Crystal record: NbNi4Al5 (P4/mmm)

The starting structure is a calculated one from the Alexandria database (agm006041834).

r2SCAN: meta-GGA DFT (our DFT code), gave the structure
HSE06: hybrid DFT (our DFT code), relaxed for itself
PBEsol: plane-wave DFT (our DFT code), relaxed for itself

Computing times, on virtual CPUs of a shared AMD EPYC server
Method | k-points | One run
r2SCAN (our DFT code) | 10×10×2 | 39 s on 1 CPU
PBEsol (our DFT code) | 10×10×2 | 19 s on 1 CPU
SCAN (VASP) | 10×10×2 | not given
HSE06 (our DFT code) | 10×10×2 | 53 s on 4 CPUs
PBEsol+DMFT (w2dynamics) | 12×12×2 | not given
One run is the wall time to compute the 10-atom cell from scratch, at fixed geometry with those k-points, plus any analysis of its bands, orbitals and charges, which differs between methods. DMFT's k-points and times are for primitive cells, which can have fewer atoms, and one run covers its bands and all the iterations of its loop.

The properties listed below are for a state with no moment on Ni. The resistivity is only the part that phonons cause in a perfect, ordered crystal, by the Boltzmann equation with harmonic phonons and no thermal expansion. In tests, half of 74 compounds measured 1.1 to 2 times r2SCAN's value, or 1.2 to 2.1 times PBEsol's, in part from their defects. A quarter measured more, carbides often several times as much, and a few about a third less than was computed. The mean over directions is the inverse of the mean conductivity, and is near a polycrystal's value. HSE06 tends to make a metal's bands too wide and its moments too large, so a GGA is often nearer to measurement.

data_NbNi4Al5
_symmetry_space_group_name_H-M 'P4/mmm'
_symmetry_Int_Tables_number 123
_cell_length_a 2.863
_cell_length_b 2.863
_cell_length_c 15.479
_cell_angle_alpha 90
_cell_angle_beta 90
_cell_angle_gamma 90
loop_
_atom_site_label
_atom_site_fract_x
_atom_site_fract_y
_atom_site_fract_z
Al1 0.5 0.5 0.5
Al2 0.5 0.5 0.1307
Al3 0.5 0.5 0.315
Ni1 0 0 0.222
Ni2 0 0 0.4078
Nb1 0 0 0

Property | Method and value
Formation energy (eV/atom) | r2SCAN gives −0.626, HSE06 gives −0.668, PBEsol gives −0.608
Volume per atom (Å³) | r2SCAN gives 12.69, HSE06 gives 12.68, PBEsol gives 12.62
Resistivity from phonons at 300 K (mean over directions), in μΩ cm | r2SCAN gives 12.1, PBEsol gives 12.8
Bulk modulus (GPa) | HSE06 gives 169, PBEsol gives 169

It has no band gap in r2SCAN, and the states at the Fermi level are mainly Ni d and Nb d. It has none in HSE06 either. Dynamical mean-field theory (PBEsol+DMFT in w2dynamics; U = 3 eV and J = 0.48 eV on Nb d; U = 8.5 eV and J = 0.93 eV on Ni d) describes the paramagnet at 600 K. Such results depend on U and J. The paramagnet is a Fermi liquid. It has a mass enhancement of 1.2 and no large unscreened d moment.

At 0 K, r2SCAN finds no imaginary vibration in a supercell of 500 atoms.